Relaxed structures: Ta2NbC3

In Ta2NbC3, one Nb atom in 4 was replaced by Ti, V or W. All runs used one cell of 24 atoms, in which the atoms and the lattice relaxed.

Ta2NbC3 (P-3m1), relaxed in r2SCAN:
{"group": "P-3m1", "cell": {"a": 3.16, "c": 7.74}, "sites": [["C", "1a", 0, 0, 0], ["C", "2d", "1/3", "2/3", 0.6698], ["Nb", "1b", 0, 0, 0.5], ["Ta", "2d", "1/3", "2/3", 0.168]]}

Ti substituting for Nb in Ta2NbC3 (P-3m1), 1 in 4, relaxed in r2SCAN:
{"group": "P-3m1", "cell": {"a": 6.306, "c": 7.718}, "sites": [["C", "1a", 0, 0, 0], ["C", "2d", "1/3", "2/3", 0.6698], ["C", "3e", 0, 0.5, 0], ["C", "6i", 0.165, 0.33, 0.3326], ["Nb", "3f", 0, 0.5, 0.5], ["Ta", "2d", "1/3", "2/3", 0.1659], ["Ta", "6i", 0.166, 0.332, 0.8309], ["Ti", "1b", 0, 0, 0.5]]}

Ti substituting for Nb in Ta2NbC3 (P-3m1), 1 in 4, relaxed in PBE:
{"group": "P-3m1", "cell": {"a": 6.32, "c": 7.735}, "sites": [["C", "1a", 0, 0, 0], ["C", "2d", "1/3", "2/3", 0.6691], ["C", "3e", 0, 0.5, 0], ["C", "6i", 0.165, 0.3301, 0.3331], ["Nb", "3f", 0, 0.5, 0.5], ["Ta", "2d", "1/3", "2/3", 0.1665], ["Ta", "6i", 0.166, 0.3321, 0.831], ["Ti", "1b", 0, 0, 0.5]]}

V substituting for Nb in Ta2NbC3 (P-3m1), 1 in 4, relaxed in r2SCAN:
{"group": "P-3m1", "cell": {"a": 6.293, "c": 7.697}, "sites": [["C", "1a", 0, 0, 0], ["C", "2d", "1/3", "2/3", 0.6696], ["C", "3e", 0, 0.5, 0], ["C", "6i", 0.1645, 0.329, 0.3341], ["Nb", "3f", 0, 0.5, 0.5], ["Ta", "2d", "1/3", "2/3", 0.1647], ["Ta", "6i", 0.1648, 0.3296, 0.8289], ["V", "1b", 0, 0, 0.5]]}

V substituting for Nb in Ta2NbC3 (P-3m1), 1 in 4, relaxed in PBE:
{"group": "P-3m1", "cell": {"a": 6.309, "c": 7.712}, "sites": [["C", "1a", 0, 0, 0], ["C", "2d", "1/3", "2/3", 0.6688], ["C", "3e", 0, 0.5, 0], ["C", "6i", 0.1643, 0.3287, 0.3348], ["Nb", "3f", 0, 0.5, 0.5], ["Ta", "2d", "1/3", "2/3", 0.1658], ["Ta", "6i", 0.1651, 0.3302, 0.8292], ["V", "1b", 0, 0, 0.5]]}

W substituting for Nb in Ta2NbC3 (P-3m1), 1 in 4, relaxed in r2SCAN:
{"group": "P-3m1", "cell": {"a": 6.305, "c": 7.721}, "sites": [["C", "1a", 0, 0, 0], ["C", "2d", "1/3", "2/3", 0.6694], ["C", "3e", 0, 0.5, 0], ["C", "6i", 0.1653, 0.3307, 0.3324], ["Nb", "3f", 0, 0.5, 0.5], ["Ta", "2d", "1/3", "2/3", 0.1664], ["Ta", "6i", 0.1662, 0.3324, 0.8308], ["W", "1b", 0, 0, 0.5]]}

W substituting for Nb in Ta2NbC3 (P-3m1), 1 in 4, relaxed in PBE:
{"group": "P-3m1", "cell": {"a": 6.321, "c": 7.739}, "sites": [["C", "1a", 0, 0, 0], ["C", "2d", "1/3", "2/3", 0.6687], ["C", "3e", 0, 0.5, 0], ["C", "6i", 0.1652, 0.3304, 0.333], ["Nb", "3f", 0, 0.5, 0.5], ["Ta", "2d", "1/3", "2/3", 0.1675], ["Ta", "6i", 0.1664, 0.3328, 0.8312], ["W", "1b", 0, 0, 0.5]]}
